Relaxed structures: Pt5Ni

Films of Pt5Ni with (10-10) faces were cut to different thicknesses. Each has the bulk's composition, and bare surfaces. Indices refer to the conventional cell of the ordered crystal (P-62m). On the hexagonal axes of the simpler crystal in which Ni and Pt aren't told apart, (10-10) is of the type {11-20}. The in-plane lattice was held at the bulk's, and all atoms relaxed.

Pt5Ni (P-62m), spin-polarized, relaxed in PBEsol:
{"group": "P-62m", "cell": {"a": 4.694, "c": 4.552}, "sites": [["Ni", "1a", 0, 0, 0], ["Pt", "2c", "1/3", "2/3", 0], ["Pt", "3g", 0, 0.3301, 0.5]]}

Pt5Ni (P-62m), spin-polarized, relaxed in r2SCAN (doubtful):
{"group": "P-62m", "cell": {"a": 4.709, "c": 4.629}, "sites": [["Ni", "1a", 0, 0, 0], ["Pt", "2c", "1/3", "2/3", 0], ["Pt", "3g", 0, 0.3324, 0.5]]}

The (10-10) surface of Pt5Ni (P-62m), 4.1 Å film, spin-polarized, relaxed in PBEsol:
6
Lattice="4.6941 0 0 0 4.5516 0 0 0 15.7092" pbc="T T F"
Pt 4.555 0 6.596
Pt 3.252 2.276 6.572
Ni 2.217 0 7.855
Pt 0.947 2.276 7.855
Pt 4.555 0 9.113
Pt 3.252 2.276 9.137

The (10-10) surface of Pt5Ni (P-62m), 4.1 Å film, spin-polarized, relaxed in r2SCAN (doubtful):
6
Lattice="4.7086 0 0 0 4.6294 0 0 0 15.7092" pbc="T T F"
Pt 4.568 0 6.586
Pt 3.272 2.315 6.568
Ni 2.189 0 7.855
Pt 0.965 2.315 7.855
Pt 4.568 0 9.123
Pt 3.272 2.315 9.141

The (10-10) surface of Pt5Ni (P-62m), 8.1 Å film, spin-polarized, relaxed in PBEsol:
12
Lattice="4.6941 0 0 0 4.5516 0 0 0 19.7731" pbc="T T F"
Pt 3.226 2.276 6.585
Pt 4.502 0 6.662
Pt 0.892 2.276 7.717
Ni 2.261 0 7.911
Pt 0.035 0 9.241
Pt 3.166 2.276 9.214
Pt 2.383 0 10.532
Pt 0.819 2.276 10.559
Ni 4.608 0 11.862
Pt 3.239 2.276 12.056
Pt 2.155 0 13.111
Pt 0.879 2.276 13.188

The (10-10) surface of Pt5Ni (P-62m), 8.1 Å film, spin-polarized, relaxed in r2SCAN (doubtful):
12
Lattice="4.7086 0 0 0 4.6294 0 0 0 19.7731" pbc="T T F"
Pt 3.235 2.315 6.541
Pt 4.489 0 6.605
Pt 0.895 2.315 7.712
Ni 2.282 0 7.925
Pt 0.046 0 9.192
Pt 3.179 2.315 9.187
Pt 2.401 0 10.581
Pt 0.824 2.315 10.586
Ni 4.636 0 11.848
Pt 3.249 2.315 12.061
Pt 2.134 0 13.168
Pt 0.881 2.315 13.232

The (10-10) surface of Pt5Ni (P-62m), 12.2 Å film, spin-polarized, relaxed in PBEsol:
18
Lattice="4.6941 0 0 0 4.5516 0 0 0 23.8369" pbc="T T F"
Pt 3.215 2.276 6.581
Pt 4.493 0 6.706
Pt 0.884 2.276 7.69
Ni 2.239 0 7.939
Pt 3.15 2.276 9.203
Pt 0.011 0 9.3
Pt 2.362 0 10.587
Pt 0.82 2.276 10.558
Ni 0.011 0 11.918
Pt 3.195 2.276 11.918
Pt 2.362 0 13.25
Pt 0.82 2.276 13.279
Pt 0.011 0 14.537
Pt 3.15 2.276 14.634
Ni 2.239 0 15.898
Pt 0.884 2.276 16.147
Pt 4.493 0 17.131
Pt 3.215 2.276 17.256

The (10-10) surface of Pt5Ni (P-62m), 12.2 Å film, spin-polarized, relaxed in r2SCAN (doubtful):
18
Lattice="4.7086 0 0 0 4.6294 0 0 0 23.8369" pbc="T T F"
Pt 3.249 2.315 6.509
Pt 4.445 0 6.645
Pt 0.896 2.315 7.664
Ni 2.248 0 7.941
Pt 3.169 2.315 9.162
Pt 0.038 0 9.268
Pt 0.843 2.315 10.54
Pt 2.36 0 10.602
Ni 4.659 0 11.918
Pt 3.223 2.315 11.918
Pt 2.36 0 13.235
Pt 0.843 2.315 13.297
Pt 0.038 0 14.569
Pt 3.169 2.315 14.675
Ni 2.248 0 15.895
Pt 0.896 2.315 16.173
Pt 4.445 0 17.192
Pt 3.249 2.315 17.328

The (10-10) surface of Pt5Ni (P-62m), 16.3 Å film, spin-polarized, relaxed in PBEsol:
24
Lattice="4.6941 0 0 0 4.5516 0 0 0 27.9007" pbc="T T F"
Pt 3.209 2.276 6.58
Pt 4.479 0 6.734
Pt 0.881 2.276 7.676
Ni 2.218 0 7.964
Pt 3.145 2.276 9.194
Pt 4.689 0 9.331
Pt 0.819 2.276 10.548
Pt 2.353 0 10.622
Ni 0.007 0 11.948
Pt 3.192 2.276 11.91
Pt 2.355 0 13.296
Pt 0.817 2.276 13.265
Pt 0.008 0 14.605
Pt 3.164 2.276 14.636
Ni 2.354 0 15.952
Pt 0.845 2.276 15.991
Pt 0.006 0 17.278
Pt 3.166 2.276 17.353
Pt 2.342 0 18.57
Pt 0.798 2.276 18.706
Ni 4.565 0 19.936
Pt 3.228 2.276 20.225
Pt 2.132 0 21.167
Pt 0.862 2.276 21.321

The (10-10) surface of Pt5Ni (P-62m), 16.3 Å film, spin-polarized, relaxed in r2SCAN (doubtful):
24
Lattice="4.7086 0 0 0 4.6294 0 0 0 27.9007" pbc="T T F"
Pt 3.249 2.315 6.498
Pt 4.435 0 6.662
Pt 0.899 2.315 7.633
Ni 2.232 0 7.96
Pt 3.162 2.315 9.144
Pt 0.009 0 9.299
Pt 0.836 2.315 10.502
Pt 2.328 0 10.638
Ni 4.688 0 11.928
Pt 3.199 2.315 11.887
Pt 2.39 0 13.3
Pt 0.824 2.315 13.262
Pt 0.036 0 14.601
Pt 3.179 2.315 14.639
Ni 2.333 0 15.973
Pt 0.845 2.315 16.014
Pt 4.682 0 17.263
Pt 3.19 2.315 17.399
Pt 2.364 0 18.602
Pt 0.808 2.315 18.757
Ni 4.586 0 19.94
Pt 3.253 2.315 20.267
Pt 2.081 0 21.238
Pt 0.895 2.315 21.403
